Relaxed structures: BiVO4

In BiVO4, one V atom in 4 was replaced by As or Re. All runs used one cell of 24 atoms, in which the atoms and the lattice relaxed.

BiVO4 (I41/a), relaxed in PBEsol:
{"group": "I4_1/a", "origin": 2, "cell": {"a": 5.107, "c": 11.576}, "sites": [["Bi", "4a", 0, 0.25, 0.125], ["O", "16f", 0.1397, 0.0005, 0.7042], ["V", "4b", 0, 0.25, 0.625]]}

As substituting for V in BiVO4 (I41/a), 1 in 4, relaxed in PBEsol:
24
Lattice="3.6091 5.7968 -0.0077 3.6091 -5.7968 -0.0077 -0.016 0 -7.2185" pbc="T T T"
O 4.097 -2.374 -6.718
O 4.898 0.538 -6.71
V 2.693 -1.456 -6.322
Bi 2.693 4.325 -6.322
O 0.488 0.538 -5.934
O 4.897 3.423 -5.934
O 3.088 -0.533 -4.922
O 2.289 2.36 -4.921
V 4.486 -4.348 -4.528
Bi 4.484 1.451 -4.519
O 3.082 -3.433 -4.124
O 5.938 -0.533 -4.121
O 1.294 0.535 -3.117
O 4.099 3.439 -3.085
Bi 2.701 -1.425 -2.713
As 6.31 -1.443 -2.72
O 4.912 -2.358 -2.348
O 4.107 0.535 -2.309
O 2.32 -3.433 -1.302
O 6.682 -0.533 -1.32
V 4.525 1.448 -0.905
Bi 0.917 1.451 -0.907
O 2.314 -0.533 -0.504
O 3.113 2.36 -0.504

Re substituting for V in BiVO4 (I41/a), 1 in 4, spin-polarized, relaxed in PBEsol:
24
Lattice="3.5785 5.718 0.1227 3.5783 -5.7179 0.1226 -0.2779 -0.0001 -7.4895" pbc="T T T"
O 3.858 -2.365 -6.803
O 4.658 0.579 -6.745
V 2.427 -1.403 -6.447
Bi 2.427 4.244 -6.447
O 0.197 0.58 -6.149
O 4.575 3.353 -5.967
O 2.763 -0.493 -5.04
O 2.059 2.263 -4.94
V 4.187 -4.344 -4.561
Bi 4.231 1.541 -4.568
O 2.842 -3.287 -4.172
O 5.586 -0.582 -4.235
O 0.639 0.351 -3.272
O 3.93 3.426 -3.083
Bi 2.567 -1.556 -2.701
Re 6.145 -1.063 -2.58
O 4.781 -2.292 -2.198
O 4.494 0.351 -2.132
O 2.291 -3.287 -1.232
O 6.704 -0.582 -0.924
Bi 4.481 -4.179 -0.712
V 4.524 1.374 -0.721
O 3.073 2.263 -0.463
O 2.369 -0.493 -0.365
